SrMgHgN2 (I4mm)

SrMgHgN2 was modelled from SrCaZnN2 (I4mm) by replacing Ca by Mg, then replacing Zn by Hg.

We optimised the atoms and lattice with plane-wave r2SCAN in our DFT code, keeping the symmetry. For comparison we relaxed it with the hybrid HSE06 (our DFT code) and PBEsol (our DFT code).

Computing times, on virtual CPUs of a shared AMD EPYC server
Method | k-points | One run
r2SCAN (our DFT code) | 11×11×11 | 86 s on 1 CPU
r2SCAN (VASP) | 11×11×11 | not given
PBEsol (our DFT code) | 11×11×11 | 60 s on 1 CPU
SCAN+rVV10 (VASP) | 11×11×11 | not given
LAK (VASP) | 11×11×11 | not given
HSE06 (our DFT code) | 4×4×4 | 46 s on 1 CPU
HSE12s (VASP) | 4×4×4 | not given
One run is the wall time to compute the 5-atom cell from scratch, at fixed geometry with those k-points, plus any analysis of its bands, orbitals and charges, which differs between methods. Semilocal runs correct the energies, forces and stresses of HSE06 (our DFT code) and HSE12s (VASP) for a coarse k-mesh, and a single run's time leaves them out.

A machine-learned potential finds that this structure, once disturbed, distorts and gains at least 70 meV per atom. Spin-orbit coupling is left out of the properties listed below, though the crystal holds Hg. The HSE06 k-mesh is coarse, which can put its gap about 0.05 eV off.

The crystal is tetragonal (I4mm). Its primitive cell in POSCAR format:
SrMgHgN2
1.0
-3.6289 0 0
0 -3.6289 0
-1.8144 -1.8144 6.5967
N Mg Hg Sr
2 1 1 1
Direct
0.5018 0.5018 0.9965
0.1901 0.1901 0.6198
0.6611 0.6611 0.6778
0.3441 0.3441 0.3117
0.0073 0.0073 0.9854

At 0 K, r2SCAN finds it unstable, with imaginary vibration at the zone centre (down to 190i cm⁻¹).

Property | Method and value
Band gap (eV) | r2SCAN gives 0.38, HSE06 gives 1.02, PBEsol gives 0.08
Formation energy (eV/atom) | r2SCAN gives −0.247, HSE06 gives −0.089, PBEsol gives −0.234
Volume per atom (Å³) | r2SCAN gives 17.37, HSE06 gives 17.34, PBEsol gives 17.04
Harmonic-mean electron mass (m_e) | r2SCAN gives 0.580, HSE06 gives 0.567
Harmonic-mean hole mass (m_e) | r2SCAN gives 0.61, HSE06 gives 0.60
Highest TO phonon at Γ (cm⁻¹) | r2SCAN gives 663, PBEsol gives 658

In r2SCAN the gap is indirect; the valence edge is mainly N p. Local-orbital vdW-DF-cx in the program SIESTA disagrees on the formation energy, giving −0.571 eV/atom. LDA in the program Quantum ESPRESSO disagrees on the formation energy, giving −0.421 eV/atom.